Relaxed structures: HfTiGe

In HfTiGe, a fraction x of the Hf atoms was replaced by Zr. Every composition used one cell of 12 atoms with 4 of these sites, and the atoms and the lattice relaxed.

HfTiGe (Fmmm), relaxed in r2SCAN (VASP):
{"group": "Fmmm", "cell": {"a": 5.34, "b": 5.343, "c": 14.795}, "sites": [["Ge", "8i", 0, 0, 0.3681], ["Hf", "8i", 0, 0, 0.1794], ["Ti", "8e", 0.25, 0.25, 0]]}

HfTiGe (Fmmm), relaxed in PBEsol (Quantum ESPRESSO):
{"group": "Fmmm", "cell": {"a": 5.291, "b": 5.292, "c": 14.734}, "sites": [["Ge", "8i", 0, 0, 0.3686], ["Hf", "8i", 0, 0, 0.18], ["Ti", "8e", 0.25, 0.25, 0]]}

Hf3ZrTi4Ge4 (Amm2), relaxed in PBEsol (Quantum ESPRESSO):
{"group": "Amm2", "cell": {"a": 5.299, "b": 5.298, "c": 14.769}, "sites": [["Ge", "2a", 0, 0, 0.3688], ["Ge", "2a", 0, 0, 0.6308], ["Ge", "2b", 0.5, 0, 0.1315], ["Ge", "2b", 0.5, 0, 0.8688], ["Hf", "2a", 0, 0, 0.1799], ["Hf", "2b", 0.5, 0, 0.3202], ["Hf", "2b", 0.5, 0, 0.6798], ["Ti", "8f", 0.2504, 0.2497, 0.5002], ["Zr", "2a", 0, 0, 0.8196]]}

HfZrTi2Ge2 (Fmm2), relaxed in r2SCAN (VASP):
{"group": "Fmm2", "cell": {"a": 5.366, "b": 5.367, "c": 14.877}, "sites": [["Ge", "4a", 0, 0, 0.3689], ["Ge", "4a", 0, 0, 0.6311], ["Hf", "4a", 0, 0, 0.8214], ["Ti", "8b", 0.25, 0.25, 0.4995], ["Zr", "4a", 0, 0, 0.1796]]}

HfZrTi2Ge2 (started in Fmm2), relaxed in PBEsol (Quantum ESPRESSO):
{"group": "I4mm", "cell": {"a": 3.752, "c": 14.802}, "sites": [["Ge", "2a", 0, 0, 0.369], ["Ge", "2a", 0, 0, 0.631], ["Hf", "2a", 0, 0, 0.8204], ["Ti", "4b", 0, 0.5, 0.4997], ["Zr", "2a", 0, 0, 0.1802]]}

HfZr3Ti4Ge4 (Amm2), relaxed in PBEsol (Quantum ESPRESSO):
{"group": "Amm2", "cell": {"a": 5.313, "b": 5.314, "c": 14.836}, "sites": [["Ge", "2a", 0, 0, 0.3692], ["Ge", "2a", 0, 0, 0.6305], ["Ge", "2b", 0.5, 0, 0.1312], ["Ge", "2b", 0.5, 0, 0.8692], ["Hf", "2b", 0.5, 0, 0.3207], ["Ti", "8f", 0.2504, 0.2497, 0.4999], ["Zr", "2a", 0, 0, 0.18], ["Zr", "2a", 0, 0, 0.82], ["Zr", "2b", 0.5, 0, 0.6799]]}

ZrTiGe (I4/mmm), relaxed in r2SCAN (VASP):
{"group": "I4/mmm", "cell": {"a": 3.812, "c": 14.958}, "sites": [["Ge", "4e", 0, 0, 0.3696], ["Ti", "4c", 0, 0.5, 0], ["Zr", "4e", 0, 0, 0.1788]]}

ZrTiGe (started in I4/mmm), relaxed in PBEsol (Quantum ESPRESSO):
{"group": "Fmmm", "cell": {"a": 5.321, "b": 5.323, "c": 14.868}, "sites": [["Ge", "8i", 0, 0, 0.3694], ["Ti", "8e", 0.25, 0.25, 0], ["Zr", "8i", 0, 0, 0.1797]]}
